Relaxed structures: BaIn2

In BaIn2, every In atom was replaced by Zn, Ga or Sn. Each began in the structure of BaIn2, and the atoms and the lattice relaxed within its symmetry.

BaIn2 (P63/mmc), relaxed in PBEsol (our DFT code):
{"group": "P6_3/mmc", "cell": {"a": 5.159, "c": 8.196}, "sites": [["Ba", "2b", 0, 0, 0.25], ["In", "4f", "1/3", "2/3", 0.0449]]}

BaIn2 (P63/mmc), relaxed in r2SCAN+SOC (our DFT code):
{"group": "P6_3/mmc", "cell": {"a": 5.207, "c": 8.455}, "sites": [["Ba", "2b", 0, 0, 0.25], ["In", "4f", "1/3", "2/3", 0.0452]]}

BaIn2 (P63/mmc), relaxed in TM (VASP):
{"group": "P6_3/mmc", "cell": {"a": 5.167, "c": 8.148}, "sites": [["Ba", "2b", 0, 0, 0.25], ["In", "4f", "1/3", "2/3", 0.0436]]}

BaIn2 (P63/mmc), relaxed in HSEsol+SOC (our DFT code):
{"group": "P6_3/mmc", "cell": {"a": 5.143, "c": 8.231}, "sites": [["Ba", "2b", 0, 0, 0.25], ["In", "4f", "1/3", "2/3", 0.0456]]}

BaIn2 (P63/mmc), relaxed in HSE06 (our DFT code):
{"group": "P6_3/mmc", "cell": {"a": 5.213, "c": 8.404}, "sites": [["Ba", "2b", 0, 0, 0.25], ["In", "4f", "1/3", "2/3", 0.0454]]}

BaIn2 (P63/mmc), relaxed in LDA (SIESTA):
{"group": "P6_3/mmc", "cell": {"a": 5.104, "c": 8.109}, "sites": [["Ba", "2b", 0, 0, 0.25], ["In", "4f", "1/3", "2/3", 0.0451]]}

BaZn2 (P6/mmm), relaxed in r2SCAN (our DFT code):
{"group": "P6/mmm", "cell": {"a": 4.644, "c": 4.525}, "sites": [["Ba", "1b", 0, 0, 0.5], ["Zn", "2c", "1/3", "2/3", 0]]}

BaZn2 (P6/mmm), relaxed in PBEsol (our DFT code):
{"group": "P6/mmm", "cell": {"a": 4.581, "c": 4.415}, "sites": [["Ba", "1b", 0, 0, 0.5], ["Zn", "2c", "1/3", "2/3", 0]]}

BaZn2 (P6/mmm), relaxed in r2SCAN+SOC (our DFT code):
{"group": "P6/mmm", "cell": {"a": 4.642, "c": 4.522}, "sites": [["Ba", "1b", 0, 0, 0.5], ["Zn", "2c", "1/3", "2/3", 0]]}

BaZn2 (P6/mmm), relaxed in HSEsol+SOC (our DFT code):
{"group": "P6/mmm", "cell": {"a": 4.636, "c": 4.501}, "sites": [["Ba", "1b", 0, 0, 0.5], ["Zn", "2c", "1/3", "2/3", 0]]}

BaZn2 (P6/mmm), relaxed in HSE06 (our DFT code):
{"group": "P6/mmm", "cell": {"a": 4.714, "c": 4.606}, "sites": [["Ba", "1b", 0, 0, 0.5], ["Zn", "2c", "1/3", "2/3", 0]]}

BaZn2 (P6/mmm), relaxed in LDA (SIESTA):
{"group": "P6/mmm", "cell": {"a": 4.486, "c": 4.293}, "sites": [["Ba", "1b", 0, 0, 0.5], ["Zn", "2c", "1/3", "2/3", 0]]}

BaGa2 (P6/mmm), relaxed in HSEsol+SOC (our DFT code):
{"group": "P6/mmm", "cell": {"a": 4.375, "c": 5.088}, "sites": [["Ba", "1b", 0, 0, 0.5], ["Ga", "2c", "1/3", "2/3", 0]]}

BaGa2 (P6/mmm), relaxed in LDA (SIESTA):
{"group": "P6/mmm", "cell": {"a": 4.333, "c": 4.959}, "sites": [["Ba", "1b", 0, 0, 0.5], ["Ga", "2c", "1/3", "2/3", 0]]}

BaSn2 (P63/mmc), relaxed in r2SCAN (our DFT code):
{"group": "P6_3/mmc", "cell": {"a": 4.685, "c": 11.41}, "sites": [["Ba", "2b", 0, 0, 0.25], ["Sn", "4f", "1/3", "2/3", 0.0496]]}

BaSn2 (P63/mmc), relaxed in PBEsol (our DFT code):
{"group": "P6_3/mmc", "cell": {"a": 4.664, "c": 11.028}, "sites": [["Ba", "2b", 0, 0, 0.25], ["Sn", "4f", "1/3", "2/3", 0.0504]]}

BaSn2 (P63/mmc), relaxed in r2SCAN+SOC (our DFT code):
{"group": "P6_3/mmc", "cell": {"a": 4.685, "c": 11.403}, "sites": [["Ba", "2b", 0, 0, 0.25], ["Sn", "4f", "1/3", "2/3", 0.0496]]}

BaSn2 (P63/mmc), relaxed in TM (VASP):
{"group": "P6_3/mmc", "cell": {"a": 4.666, "c": 11.033}, "sites": [["Ba", "2b", 0, 0, 0.25], ["Sn", "4f", "1/3", "2/3", 0.0492]]}

BaSn2 (P63/mmc), relaxed in HSEsol+SOC (our DFT code):
{"group": "P6_3/mmc", "cell": {"a": 4.621, "c": 11.213}, "sites": [["Ba", "2b", 0, 0, 0.25], ["Sn", "4f", "1/3", "2/3", 0.0496]]}

BaSn2 (P63/mmc), relaxed in HSE06 (our DFT code):
{"group": "P6_3/mmc", "cell": {"a": 4.668, "c": 11.417}, "sites": [["Ba", "2b", 0, 0, 0.25], ["Sn", "4f", "1/3", "2/3", 0.0496]]}

BaSn2 (P63/mmc), relaxed in LDA (SIESTA):
{"group": "P6_3/mmc", "cell": {"a": 4.619, "c": 11.045}, "sites": [["Ba", "2b", 0, 0, 0.25], ["Sn", "4f", "1/3", "2/3", 0.0518]]}
